Relaxed structures: Na2LaSbTe4

In Na2LaSbTe4, every La atom was replaced by Sc or Y. Each began in the structure of Na2LaSbTe4, and the atoms and the lattice relaxed within its symmetry.

Na2LaSbTe4 (P2/m), relaxed in MS-B86bl (VASP):
{"group": "P2/m", "cell": {"a": 7.899, "b": 4.548, "c": 8.054, "beta": 109.11}, "sites": [["La", "1f", 0, 0.5, 0.5], ["Na", "1a", 0, 0, 0], ["Na", "1e", 0.5, 0.5, 0], ["Sb", "1g", 0.5, 0, 0.5], ["Te", "2m", 0.2574, 0, 0.7345], ["Te", "2n", 0.2688, 0.5, 0.2714]]}

Na2ScSbTe4 (P2/m), relaxed in MS-B86bl (VASP):
{"group": "P2/m", "cell": {"a": 7.571, "b": 4.327, "c": 7.985, "beta": 108.14}, "sites": [["Na", "1a", 0, 0, 0], ["Na", "1e", 0.5, 0.5, 0], ["Sb", "1g", 0.5, 0, 0.5], ["Sc", "1f", 0, 0.5, 0.5], ["Te", "2m", 0.2325, 0, 0.7179], ["Te", "2n", 0.2495, 0.5, 0.2774]]}

Na2YSbTe4 (P2/m), relaxed in MS-B86bl (VASP):
{"group": "P2/m", "cell": {"a": 7.718, "b": 4.437, "c": 8.025, "beta": 108.7}, "sites": [["Na", "1a", 0, 0, 0], ["Na", "1e", 0.5, 0.5, 0], ["Sb", "1g", 0.5, 0, 0.5], ["Te", "2m", 0.2457, 0, 0.7274], ["Te", "2n", 0.2591, 0.5, 0.2735], ["Y", "1f", 0, 0.5, 0.5]]}

Na2YSbTe4 (P2/m), held on the lattice of Na2LaSbTe4, relaxed in r2SCAN (our DFT code):
{"group": "P2/m", "cell": {"a": 7.886, "b": 4.533, "c": 7.932, "beta": 109.24}, "sites": [["Na", "1a", 0, 0, 0], ["Na", "1e", 0.5, 0.5, 0], ["Sb", "1g", 0.5, 0, 0.5], ["Te", "2m", 0.244, 0, 0.7272], ["Te", "2n", 0.2579, 0.5, 0.2728], ["Y", "1f", 0, 0.5, 0.5]]}

Na2YSbTe4 (P2/m), held on the lattice of Na2LaSbTe4, relaxed in PBEsol (our DFT code):
{"group": "P2/m", "cell": {"a": 7.805, "b": 4.48, "c": 7.823, "beta": 109.26}, "sites": [["Na", "1a", 0, 0, 0], ["Na", "1e", 0.5, 0.5, 0], ["Sb", "1g", 0.5, 0, 0.5], ["Te", "2m", 0.2442, 0, 0.727], ["Te", "2n", 0.2581, 0.5, 0.273], ["Y", "1f", 0, 0.5, 0.5]]}

Na2YSbTe4 (P2/m), held on the lattice of Na2LaSbTe4, relaxed in MS-B86bl (VASP):
{"group": "P2/m", "cell": {"a": 7.898, "b": 4.548, "c": 8.054, "beta": 109.13}, "sites": [["Na", "1a", 0, 0, 0], ["Na", "1e", 0.5, 0.5, 0], ["Sb", "1g", 0.5, 0, 0.5], ["Te", "2m", 0.2441, 0, 0.7228], ["Te", "2n", 0.2606, 0.5, 0.2784], ["Y", "1f", 0, 0.5, 0.5]]}
